Relaxed structures: ZrCo4Cu

In ZrCo4Cu, a fraction x of the Co atoms was replaced by Mn. Every composition used one cell of 6 atoms with 4 of these sites, and the atoms and the lattice relaxed.

ZrCo4Cu (F-43m), spin-polarized, relaxed in PBEsol:
{"group": "F-43m", "cell": {"a": 6.644}, "sites": [["Co", "16e", 0.1243, 0.1243, 0.6243], ["Cu", "4c", 0.25, 0.25, 0.25], ["Zr", "4a", 0, 0, 0]]}

ZrMnCo3Cu (R3m), spin-polarized, relaxed in r2SCAN (doubtful):
{"group": "R3m", "cell": {"a": 4.781, "c": 12.024}, "sites": [["Co", "9b", 0.1673, 0.3346, 0.4577], ["Cu", "3a", 0, 0, 0.2489], ["Mn", "3a", 0, 0, 0.622], ["Zr", "3a", 0, 0, 0.0059]]}

ZrMnCo3Cu (R3m), spin-polarized, relaxed in HSE06 (doubtful):
{"group": "R3m", "cell": {"a": 4.906, "c": 12.293}, "sites": [["Co", "9b", 0.1733, 0.3467, 0.4568], ["Cu", "3a", 0, 0, 0.2488], ["Mn", "3a", 0, 0, 0.6216], ["Zr", "3a", 0, 0, 0.0093]]}

ZrMn2Co2Cu (Imm2), spin-polarized, not the ground state, relaxed in r2SCAN (doubtful):
{"group": "Imm2", "cell": {"a": 4.8, "b": 5.093, "c": 6.796}, "sites": [["Co", "4c", 0.2462, 0.5, 0.1247], ["Cu", "2b", 0, 0.5, 0.7541], ["Mn", "4d", 0, 0.2486, 0.3757], ["Zr", "2a", 0, 0, 0.9952]]}

ZrMn3CoCu (R3m), spin-polarized, relaxed in r2SCAN (doubtful):
{"group": "R3m", "cell": {"a": 5.089, "c": 11.723}, "sites": [["Co", "3a", 0, 0, 0.3741], ["Cu", "3a", 0, 0, 0.7481], ["Mn", "9b", 0.0003, 0.5001, 0.8756], ["Zr", "3a", 0, 0, 0.0009]]}

ZrMn4Cu (F-43m), relaxed in r2SCAN:
{"group": "F-43m", "cell": {"a": 6.723}, "sites": [["Cu", "4c", 0.25, 0.25, 0.25], ["Mn", "16e", 0.1235, 0.1235, 0.6235], ["Zr", "4a", 0, 0, 0]]}

ZrMn4Cu (F-43m), relaxed in HSE06:
{"group": "F-43m", "cell": {"a": 6.697}, "sites": [["Cu", "4c", 0.25, 0.25, 0.25], ["Mn", "16e", 0.1261, 0.1261, 0.6261], ["Zr", "4a", 0, 0, 0]]}
